Relaxed structures: Co2NiSi6

Films of Co2NiSi6 with (100) faces were cut to different thicknesses. Each has the bulk's composition, and bare surfaces. Indices refer to the conventional cell of the ordered crystal (Immm). On the cubic axes of the simpler crystal in which Co and Ni aren't told apart, (100) is of the type {110}. The in-plane lattice was held at the bulk's, and all atoms relaxed.

Co2NiSi6 (Immm), relaxed in PBE (VASP):
{"group": "Immm", "cell": {"a": 3.8, "b": 5.374, "c": 11.386}, "sites": [["Co", "4i", 0, 0, 0.3337], ["Ni", "2a", 0, 0, 0], ["Si", "4h", 0, 0.2467, 0.5], ["Si", "8l", 0, 0.2522, 0.1686]]}

The (100) surface of Co2NiSi6 (Immm), 3.8 Å film, relaxed in PBE (VASP):
18
Lattice="11.3857 0 0 0 5.3741 0 0 0 14.8997" pbc="T T F"
Co 1.897 2.687 6.431
Ni 5.693 2.687 6.377
Co 9.489 2.687 6.431
Si 0 1.29 6.593
Si 3.77 1.274 6.568
Si 7.616 1.274 6.568
Si 0 4.084 6.593
Si 3.77 4.1 6.568
Si 7.616 4.1 6.568
Si 1.923 1.413 8.332
Si 5.693 1.397 8.306
Si 9.462 1.413 8.332
Si 1.923 3.961 8.332
Si 5.693 3.977 8.306
Si 9.462 3.961 8.332
Ni 0 0 8.522
Co 3.796 0 8.469
Co 7.59 0 8.469

The (100) surface of Co2NiSi6 (Immm), 5.7 Å film, relaxed in PBE (VASP):
27
Lattice="11.3857 0 0 0 5.3741 0 0 0 16.7994" pbc="T T F"
Si 3.791 1.272 6.484
Si 7.594 1.272 6.484
Si 0 1.398 6.542
Co 1.938 2.687 6.521
Ni 5.693 2.687 6.485
Co 9.448 2.687 6.521
Si 0 3.976 6.542
Si 3.791 4.102 6.484
Si 7.594 4.102 6.484
Ni 0 0 8.4
Co 3.81 0 8.4
Co 7.576 0 8.4
Si 5.693 1.335 8.4
Si 1.949 1.368 8.4
Si 9.437 1.368 8.4
Si 1.949 4.006 8.4
Si 5.693 4.039 8.4
Si 9.437 4.006 8.4
Si 3.791 1.272 10.316
Si 7.594 1.272 10.316
Si 0 1.398 10.257
Co 1.938 2.687 10.279
Ni 5.693 2.687 10.314
Co 9.448 2.687 10.279
Si 0 3.976 10.257
Si 3.791 4.102 10.316
Si 7.594 4.102 10.316

The (100) surface of Co2NiSi6 (Immm), 7.6 Å film, relaxed in PBE (VASP):
36
Lattice="11.3857 0 0 0 5.3741 0 0 0 18.6992" pbc="T T F"
Ni 5.693 2.687 6.409
Si 0 1.278 6.503
Si 3.766 1.264 6.487
Si 7.62 1.264 6.487
Co 1.901 2.687 6.467
Co 9.484 2.687 6.467
Si 0 4.096 6.503
Si 3.766 4.11 6.487
Si 7.62 4.11 6.487
Si 5.693 1.33 8.31
Si 1.921 1.37 8.341
Si 9.464 1.37 8.341
Si 1.921 4.004 8.341
Si 5.693 4.044 8.31
Si 9.464 4.004 8.341
Ni 0 0 8.507
Co 3.801 0 8.464
Co 7.585 0 8.464
Co 1.892 2.687 10.236
Ni 5.693 2.687 10.192
Co 9.493 2.687 10.236
Si 3.772 1.317 10.358
Si 7.614 1.317 10.358
Si 0 1.357 10.389
Si 0 4.017 10.389
Si 3.772 4.057 10.358
Si 7.614 4.057 10.358
Co 3.791 0 12.232
Co 7.594 0 12.232
Si 1.927 1.423 12.212
Si 5.693 1.409 12.196
Si 9.459 1.423 12.212
Si 1.927 3.951 12.212
Si 5.693 3.965 12.196
Si 9.459 3.951 12.212
Ni 0 0 12.29
